Relaxed structures: LiRh3

Biaxial strain was applied to LiRh3 in the (100) plane. Positive strain is tensile. Indices refer to the conventional cell of the ordered crystal (Imm2). On the hexagonal axes of the simpler crystal in which Li and Rh aren't told apart, (100) is of the type {11-20}. The atoms and the rest of the lattice relaxed, so that the only stress is the imposed one.

LiRh3 (Imm2), relaxed in PBE (VASP):
{"group": "Imm2", "cell": {"a": 2.678, "b": 8.651, "c": 4.68}, "sites": [["Li", "2a", 0, 0, 0.9875], ["Rh", "2b", 0, 0.5, 0.997], ["Rh", "4d", 0, 0.2444, 0.3063]]}

LiRh3 (Imm2), -1.6% biaxial strain in the (100) plane, relaxed in PBE (VASP):
{"group": "Imm2", "cell": {"a": 2.707, "b": 8.513, "c": 4.605}, "sites": [["Li", "2a", 0, 0, 0.0146], ["Rh", "2b", 0, 0.5, 0.0063], ["Rh", "4d", 0, 0.2455, 0.691]]}

LiRh3 (Imm2), -0.8% biaxial strain in the (100) plane, relaxed in PBE (VASP):
{"group": "Imm2", "cell": {"a": 2.692, "b": 8.583, "c": 4.643}, "sites": [["Li", "2a", 0, 0, 0.0135], ["Rh", "2b", 0, 0.5, 0.0045], ["Rh", "4d", 0, 0.2449, 0.6925]]}

LiRh3 (Imm2), +0.8% biaxial strain in the (100) plane, relaxed in PBE (VASP):
{"group": "Imm2", "cell": {"a": 2.666, "b": 8.721, "c": 4.718}, "sites": [["Li", "2a", 0, 0, 0.9885], ["Rh", "2b", 0, 0.5, 0.9982], ["Rh", "4d", 0, 0.244, 0.3052]]}

LiRh3 (Imm2), +1.6% biaxial strain in the (100) plane, relaxed in PBE (VASP):
{"group": "Imm2", "cell": {"a": 2.655, "b": 8.79, "c": 4.755}, "sites": [["Li", "2a", 0, 0, 0.9893], ["Rh", "2b", 0, 0.5, 0.9992], ["Rh", "4d", 0, 0.2436, 0.3042]]}

LiRh3 (Imm2), +1.6% biaxial strain in the (100) plane, other dimensions held, relaxed in PBE (VASP):
{"group": "Imm2", "cell": {"a": 2.678, "b": 8.79, "c": 4.755}, "sites": [["Li", "2a", 0, 0, 0.0115], ["Rh", "2b", 0, 0.5, 0.0013], ["Rh", "4d", 0, 0.2434, 0.6951]]}
